Computed properties of Fe2Rh4InGa (P4/mmm)

The starting structure is a calculated one from the Open Quantum Materials Database.

VASP relaxed the cell in PBEsol, with PBE PAW potentials (Fe, Ga_d, Rh_pv, In_d), a 500 eV cutoff, Gaussian smearing of 0.1 eV. A copy was also relaxed with the machine-learned potential SevenNet-l3i5.

Computing times, on virtual CPUs of a shared Intel Xeon server
Method | k-points | One run
PBEsol (VASP) | 9×9×6 | not given
r2SCAN (GPAW) | 9×9×6 | 7.5 min on 8 CPUs
MGGAC (VASP) | 9×9×6 | not given
SevenNet-l3i5 | n/a | 1.2 s on 1 CPU
PBEsol+DMFT (w2dynamics) | 10×10×6 | not given
One run is the wall time to compute the 8-atom cell from scratch, at fixed geometry with those k-points, plus any analysis of its bands, orbitals and charges, which differs between methods. DMFT's k-points and times are for primitive cells, which can have fewer atoms, and one run covers its bands and all the iterations of its loop.

The anisotropy is the energy with the spins across an axis, as a mean over such directions, less that with them along it. Here that axis is the crystal's main axis of symmetry. It is the spin-orbit part alone, with no dipolar or shape energy, for a perfectly ordered crystal at 0 K, from the magnetic force theorem on a finer k-mesh than the one listed (in the first method, 16×16×10). In tests on 17 metals, PBEsol gave the measured sign for 16, but came within a factor of two for only 10. Bulk Fe2Rh4InGa was computed with parallel spins. At its relaxed geometry under PBEsol, one antiparallel start ends about 25 meV per magnetic atom higher, and no other order was tried.

Formation energy (eV/atom): PBEsol gives −0.297, SevenNet-l3i5 gives −0.363
Spin moment per atom (μB): PBEsol gives 1.04
Volume per atom (Å³): PBEsol gives 13.91, SevenNet-l3i5 gives 14.65
Magnetocrystalline anisotropy (positive for an easy axis), in meV/atom: PBEsol gives −0.135

It has no band gap in PBEsol, and the states at the Fermi level are mainly Fe d and Rh d. LDA in the program GPAW has no result, as it didn't converge within the allowed steps. Dynamical mean-field theory (PBEsol+DMFT in w2dynamics; U = 6.6 eV and J = 0.82 eV on Fe d; U = 4.5 eV and J = 0.67 eV on Rh d) describes the paramagnet at 600 K. Such results depend on U and J. The paramagnet is a bad metal, in which d electrons of Fe scatter too strongly to form quasiparticles, so it has no mass enhancement. It has unscreened d moments of up to 2.9 μB.

At 0 K, SevenNet-l3i5 finds no imaginary vibration in a supercell of 64 atoms.

The crystal is tetragonal (P4/mmm). Its primitive cell in extended XYZ format, in Å:
8
Lattice="4.1766 0 0 0 4.1766 0 0 0 6.3787" pbc="T T T"
Fe 0 0 0
Fe 2.088 2.088 3.189
Ga 2.088 2.088 0
Rh 0 2.088 1.491
Rh 0 2.088 4.888
Rh 2.088 0 1.491
Rh 2.088 0 4.888
In 0 0 3.189